Crystal record: VRuAg2 (P4/nmm)

The starting structure is a calculated one from the Alexandria database (agm002030248).

Our DFT code relaxed the cell in r2SCAN, with our DFT code's soft PAW datasets, plane waves to 500 eV, Gaussian smearing of 0.1 eV. A copy was also relaxed with PBEsol (our DFT code) and the machine-learned potential PET-OMAD-S.

Computing times, on virtual CPUs of a shared Intel Xeon server
Method | k-points | One run
r2SCAN (our DFT code) | 13×13×3 | 89 s on 1 CPU
r2SCAN (VASP) | 13×13×3 | not given
PBEsol (our DFT code) | 13×13×3 | 80 s on 1 CPU
r2SCAN+SOC (our DFT code) | 13×13×3 | 2.1 min on 2 CPUs
SCAN+rVV10 (VASP) | 13×13×3 | not given
HSE06 (our DFT code) | 12×12×3 | 79 s on 8 CPUs
PET-OMAD-S | n/a | under 1 s on 1 CPU
One run is the wall time to compute the 8-atom cell from scratch, at fixed geometry with those k-points, plus any analysis of its bands, orbitals and charges, which differs between methods.

The density of states is a broadened average over interpolated bands, and can be 20% or more from the value at the Fermi level itself.

The crystal is tetragonal (P4/nmm). Its primitive cell in JSON:
{"lattice_angstrom": [[2.9454, 0.0, 0.0], [0.0, 2.9454, 0.0], [0.0, 0.0, 14.251]], "species": ["V", "V", "Ru", "Ru", "Ag", "Ag", "Ag", "Ag"], "fractional": [[0.5, 0.0, 0.0549], [0.0, 0.5, 0.9451], [0.5, 0.0, 0.8534], [0.0, 0.5, 0.1466], [0.5, 0.0, 0.2899], [0.0, 0.5, 0.7101], [0.5, 0.0, 0.5706], [0.0, 0.5, 0.4294]]}

Formation energy (eV/atom): r2SCAN gives −0.069, PBEsol gives −0.040, PET-OMAD-S gives −0.026
Volume per atom (Å³): r2SCAN gives 15.45, PBEsol gives 15.02, PET-OMAD-S gives 15.06
Bulk modulus (GPa): PBEsol gives 157, PET-OMAD-S gives 144
Density of states at E_F (states/eV per atom): r2SCAN gives 0.49, PBEsol gives 0.50
Shear modulus (GPa): PBEsol gives 65, PET-OMAD-S gives 59

It has no band gap in r2SCAN, and the states at the Fermi level are mainly Ru d and V d. It has none in HSE06 either.

At 0 K, PBEsol finds no imaginary vibration at the zone centre.